FePtNi2 (Imma)

The starting structure is that of Ni3Fe (Pm-3m), with 1/3 of the Ni replaced by Pt in one ordered arrangement.

Method
VASP relaxed the cell in PBEsol, with PBE PAW potentials (Fe, Ni, Pt), a 450 eV cutoff, Gaussian smearing of 0.1 eV. A copy was also relaxed with the machine-learned potential MACE-MPA-0.

Computing times, on virtual CPUs of a shared server
Method | k-points | One run
PBEsol (VASP) | 10×10×10 | 2.6 min on 8 CPUs
MACE-MPA-0 | n/a | under 1 s on 1 CPU
One run is the wall time to compute the 8-atom cell from scratch, at fixed geometry with those k-points, plus any analysis of its bands, orbitals and charges, which differs between methods.

The density of states is a broadened average over interpolated bands, and can be 20% or more from the value at the Fermi level itself. Bulk FePtNi2 was computed with parallel spins. At its relaxed geometry under PBEsol, the lower of two antiparallel starts ends about 40 meV per magnetic atom higher, and no other order was tried.

Structure
The crystal is orthorhombic (Imma). Its primitive cell in POSCAR format:
FePtNi2
1.0
-2.6198 3.5869 2.5595
2.6198 -3.5869 2.5595
2.6198 3.5869 -2.5595
Fe Ni Pt
2 4 2
Direct
0 0 0
0.5 0 0.5
0 0.5 0.5
0.5 0 0
0.5 0.5 0
0.5 0.5 0.5
0 0.5 0
0 0 0.5

Stability
At 0 K, MACE-MPA-0 finds no imaginary vibration in a supercell of 64 atoms.

Properties
Property | Method and value
Formation energy (eV/atom) | PBEsol gives −0.118, MACE-MPA-0 gives −0.140
Spin moment per atom (μB) | PBEsol gives 1.15
Volume per atom (Å³) | PBEsol gives 12.03, MACE-MPA-0 gives 12.60
Bulk modulus (GPa) | MACE-MPA-0 gives 217
Density of states at E_F (states/eV per atom) | PBEsol gives 0.85

It has no band gap in PBEsol, and the states at the Fermi level are mainly Ni d and Fe d.